Relaxed structures: AgNCO

In AgNCO, one Ag atom in 8 was replaced by Mn, Co or Pt. All runs used one cell of 32 atoms, in which the atoms and the lattice relaxed.

Mn substituting for Ag in AgNCO (P21/m), 1 in 8, spin-polarized, relaxed in r2SCAN+D3(BJ):
32
Lattice="-0.1479 6.163 5.8002 0.59 -5.8813 5.5039 6.8894 -0.2401 5.929" pbc="T T T"
C 1.109 -1.58 2.485
O 1.428 -1.59 3.636
N 2.783 1.547 4.648
Mn 0.406 -2.87 5.578
Ag 3.32 -3.132 5.705
Ag 0.037 3.152 5.726
Ag 3.555 -0.05 5.791
N 0.9 -1.45 6.838
N 4.328 -1.646 6.933
N 0.656 4.601 7.132
O 2.121 1.539 7.819
O 2.531 -4.495 7.924
C 1.361 -1.394 7.949
O 5.682 1.491 7.945
C 4.731 -1.56 8.058
C 4.342 4.573 8.485
C 2.62 1.491 8.897
C 2.969 -4.42 9.027
O 1.831 -1.324 9.029
C 6.001 1.481 9.096
O 5.169 -1.486 9.161
O 4.842 4.525 9.562
N 3.114 1.461 9.986
N 6.8 -4.53 10.247
N 6.307 1.463 10.249
Ag 0.724 0.346 11.341
Ag 4.381 -2.849 11.38
Ag 3.776 0.091 11.443
Ag 6.828 -0.164 11.544
N 4.439 -1.278 12.899
O 5.721 1.507 13.856
C 6.191 1.576 14.937

Mn substituting for Ag in AgNCO (P21/m), 1 in 8, spin-polarized, relaxed in rVV10:
32
Lattice="-0.2112 6.3064 5.8493 0.3386 -6.1323 5.6589 6.739 -0.1999 5.8515" pbc="T T T"
C 1.008 -1.569 2.44
O 1.398 -1.59 3.576
N 2.836 1.573 4.583
Ag 0.491 -5.999 5.691
Ag 3.223 -3.244 5.723
Mn 0.201 -3.023 5.706
Ag 3.401 -0.056 5.803
Ag -0.074 3.197 5.802
N 0.603 -1.659 7.034
N 3.966 -1.686 7.022
N 0.407 4.765 7.145
O 1.917 1.495 7.909
O 2.225 -4.65 8.033
O 5.405 1.477 8.03
C 1.085 -1.553 8.144
C 4.436 -1.636 8.135
C 4.175 4.72 8.455
C 2.417 1.474 9
C 2.705 -4.609 9.129
O 4.917 -1.595 9.232
O 1.561 -1.436 9.229
C 5.795 1.456 9.166
O 4.674 4.698 9.546
N 2.919 1.471 10.098
N 6.538 -4.586 10.23
N 6.184 1.429 10.309
Ag 3.918 -3.001 11.542
Ag 6.651 -0.246 11.574
Ag 3.465 0.031 11.557
N 4.011 -1.41 13.016
O 5.369 1.497 13.884
C 5.845 1.615 14.97

Mn substituting for Ag in AgNCO (P21/m), 1 in 8, spin-polarized, relaxed in HSE06+D3(BJ):
32
Lattice="-0.2853 6.3771 5.7416 0.4048 -6.168 5.517 6.8314 -0.2564 5.7128" pbc="T T T"
C 1.074 -1.584 2.363
O 1.444 -1.613 3.486
N 2.811 1.556 4.513
Ag 3.292 -3.273 5.598
Mn 0.232 -3.032 5.573
Ag 3.446 -0.076 5.671
Ag -0.113 3.241 5.685
N 4.08 -1.708 6.829
N 0.675 -1.605 6.832
N 0.421 4.824 6.97
O 1.892 1.509 7.765
O 2.278 -4.704 7.851
C 4.545 -1.659 7.927
C 1.155 -1.545 7.93
O 5.447 1.461 7.856
C 4.227 4.733 8.242
C 2.379 1.492 8.841
C 2.751 -4.661 8.932
O 5.018 -1.616 9.008
O 1.627 -1.471 9.001
C 5.817 1.432 8.98
O 4.713 4.716 9.319
N 2.863 1.488 9.932
N 6.621 -4.714 10.027
N 6.185 1.401 10.113
Ag 4.004 -3.047 11.261
Ag 6.743 -0.256 11.324
Ag 3.505 0.029 11.3
Ag 0.268 0.313 11.277
N 4.148 -1.43 12.669
O 5.383 1.529 13.6
C 5.856 1.602 14.671

Co substituting for Ag in AgNCO (P21/m), 1 in 8, spin-polarized, relaxed in r2SCAN+D3(BJ):
32
Lattice="-0.081 6.1271 5.7272 0.3936 -5.9363 5.5189 6.7553 -0.1485 5.8125" pbc="T T T"
C 1.091 -1.553 2.43
O 1.484 -1.602 3.552
N 2.764 1.536 4.494
Ag 0.51 -5.794 5.582
Ag 3.419 -3.078 5.615
Co 0.275 -2.92 5.571
Ag 3.456 -0.027 5.718
Ag 0.038 3.111 5.675
N 0.807 -1.628 6.833
N 4.147 -1.589 6.942
N 0.63 4.63 7.023
O 2.308 -4.505 7.788
O 1.986 1.485 7.761
C 1.243 -1.51 7.946
O 5.428 1.549 7.884
C 4.561 -1.535 8.064
C 4.365 4.584 8.314
C 2.465 1.49 8.849
C 2.744 -4.455 8.891
O 1.7 -1.383 9.03
C 5.82 1.499 9.006
O 4.998 -1.484 9.166
O 4.844 4.589 9.402
N 2.937 1.5 9.947
N 6.498 -4.361 10.122
N 6.2 1.444 10.14
Ag 3.887 -2.912 11.339
Ag 3.612 0.069 11.341
Ag 6.795 -0.195 11.372
N 4.288 -1.362 12.734
O 5.524 1.52 13.652
C 5.981 1.647 14.736

Co substituting for Ag in AgNCO (P21/m), 1 in 8, spin-polarized, relaxed in rVV10:
32
Lattice="-0.1573 6.2094 5.7868 0.0525 -6.2412 5.8072 6.5596 -0.1217 5.7494" pbc="T T T"
C 0.944 -1.485 2.381
O 1.419 -1.501 3.478
N 2.837 1.533 4.464
Ag 3.153 -3.223 5.727
Ag 0.059 -6.01 5.847
Co 0 -3.129 5.802
Ag 3.254 -0.069 5.773
Ag -0.105 3.097 5.792
N 0.387 -1.878 7.134
N 3.67 -1.671 7.082
N 0.305 4.747 7.055
O 1.751 1.403 7.925
O 1.924 -4.722 8.068
O 5.088 1.364 8.068
C 0.851 -1.745 8.248
C 4.157 -1.661 8.189
C 4.123 4.676 8.307
C 2.226 1.396 9.026
C 2.402 -4.718 9.164
C 5.563 1.347 9.165
O 4.635 -1.657 9.286
O 1.302 -1.607 9.343
O 4.598 4.669 9.408
N 2.705 1.395 10.135
N 6.172 -4.501 10.219
N 6.045 1.325 10.278
Ag 6.5 -0.368 11.507
Ag 3.406 -3.156 11.627
Ag 3.201 -0.085 11.57
N 3.697 -1.564 13.006
O 5.1 1.438 13.798
C 5.551 1.576 14.893

Co substituting for Ag in AgNCO (P21/m), 1 in 8, spin-polarized, relaxed in HSE06+D3(BJ):
32
Lattice="-0.1563 6.2735 5.6701 0.2279 -6.1744 5.5593 6.8235 -0.1442 5.6583" pbc="T T T"
C 1.072 -1.552 2.331
O 1.504 -1.603 3.428
N 2.822 1.546 4.42
Ag 0.294 -5.998 5.607
Ag 3.421 -3.191 5.566
Co 0.132 -3.062 5.587
Ag 3.43 -0.047 5.637
Ag -0.06 3.162 5.642
N 0.632 -1.735 6.829
N 4.037 -1.641 6.853
N 0.485 4.775 6.888
O 1.876 1.486 7.744
O 2.139 -4.678 7.789
O 5.355 1.508 7.845
C 1.089 -1.631 7.93
C 4.491 -1.615 7.956
C 4.353 4.688 8.118
C 2.35 1.491 8.825
C 2.596 -4.654 8.876
C 5.998 -4.637 8.902
C 5.787 1.457 8.942
O 4.948 -1.591 9.043
O 1.549 -1.52 9.007
O 4.827 4.693 9.199
N 2.823 1.497 9.92
N 6.455 -4.534 10.003
N 6.218 1.404 10.055
Ag 6.794 -0.271 11.226
Ag 3.666 -3.078 11.266
Ag 3.465 0.002 11.251
N 4.108 -1.493 12.583
O 5.382 1.525 13.496

Pt substituting for Ag in AgNCO (P21/m), 1 in 8, spin-polarized, relaxed in r2SCAN+D3(BJ):
32
Lattice="-0.0918 6.0139 5.81 0.092 -6.0509 5.8524 6.5172 -0.1133 5.8386" pbc="T T T"
C 0.974 -1.343 2.337
O 1.425 -1.312 3.428
N 2.817 1.525 4.558
Ag 2.929 -3.123 5.783
Pt 0.046 -3.035 5.842
Ag 3.259 -0.066 5.835
Ag -0.046 2.998 5.821
Ag 0.02 -0.238 5.901
N 0.433 4.644 7.031
N 3.7 -1.657 7.112
N 0.46 -1.809 7.324
O 1.863 1.365 7.957
O 1.999 -4.511 8.208
C 4.153 -1.658 8.222
O 5.092 1.18 8.242
C 0.915 -1.686 8.427
C 4.15 4.549 8.409
C 2.276 1.333 9.07
C 2.457 -4.525 9.3
O 4.61 -1.671 9.314
C 5.543 1.211 9.332
O 1.344 -1.53 9.518
O 4.562 4.517 9.523
N 6.149 -4.374 10.198
N 2.684 1.304 10.195
N 5.992 1.238 10.448
Ag 6.589 -5.944 11.621
Ag 3.681 -3.06 11.739
Ag 3.259 -0.084 11.666
N 3.834 -1.473 13.138
O 5.174 1.361 13.814
C 5.603 1.517 14.905

Pt substituting for Ag in AgNCO (P21/m), 1 in 8, spin-polarized, relaxed in rVV10:
32
Lattice="-0.1707 6.1811 5.8815 -0.0042 -6.2283 5.9312 6.4856 -0.1111 5.8161" pbc="T T T"
C 0.893 -1.374 2.335
O 1.366 -1.335 3.428
N 2.873 1.552 4.557
Ag 2.897 -3.218 5.817
Pt -0.046 -3.126 5.919
Ag 3.199 -0.067 5.861
Ag -0.129 3.079 5.894
Ag -0.058 -0.267 5.974
N 0.24 4.775 7.102
N 3.525 -1.687 7.165
N 0.291 -1.872 7.43
O 1.773 1.398 8.047
O 1.876 -4.651 8.298
C 4.026 -1.694 8.267
O 5.032 1.2 8.294
C 4.026 4.673 8.438
C 0.767 -1.737 8.534
C 2.201 1.373 9.166
C 2.367 -4.669 9.386
O 4.518 -1.712 9.356
C 5.505 1.239 9.387
O 1.206 -1.568 9.632
O 4.454 4.648 9.557
N 6.103 -4.491 10.224
N 2.634 1.355 10.294
N 5.987 1.272 10.502
Ag 6.451 -6.096 11.679
Ag 3.497 -3.145 11.837
Ag 3.112 -0.091 11.768
N 3.59 -1.537 13.241
O 5.017 1.386 13.903
C 5.456 1.555 15.001

Pt substituting for Ag in AgNCO (P21/m), 1 in 8, spin-polarized, relaxed in HSE06+D3(BJ):
32
Lattice="-0.1171 6.2416 5.7 0.0565 -6.2459 5.7053 6.6677 -0.092 5.6756" pbc="T T T"
C 1.023 -1.44 2.29
O 1.503 -1.425 3.364
N 2.878 1.583 4.453
Ag 0.06 -6.055 5.677
Ag 3.025 -3.201 5.662
Pt 0.013 -3.124 5.704
Ag 3.319 -0.047 5.689
Ag -0.074 3.12 5.701
N 3.759 -1.677 6.925
N 0.423 4.788 6.894
N 0.49 -1.781 7.079
O 1.818 1.46 7.814
O 1.969 -4.708 7.992
C 4.244 -1.652 8.016
O 5.134 1.331 8.014
C 0.951 -1.679 8.177
C 4.283 4.703 8.162
C 2.237 1.445 8.916
C 2.449 -4.688 9.067
O 4.725 -1.632 9.092
C 5.615 1.346 9.088
O 1.399 -1.548 9.255
O 4.702 4.687 9.265
N 6.204 -4.559 10.005
N 2.651 1.427 10.035
N 6.098 1.36 10.184
Ag 3.669 -3.139 11.422
Ag 6.634 -0.285 11.406
Ag 3.288 -0.049 11.392
N 3.925 -1.526 12.748
O 5.178 1.449 13.528
C 5.626 1.58 14.606
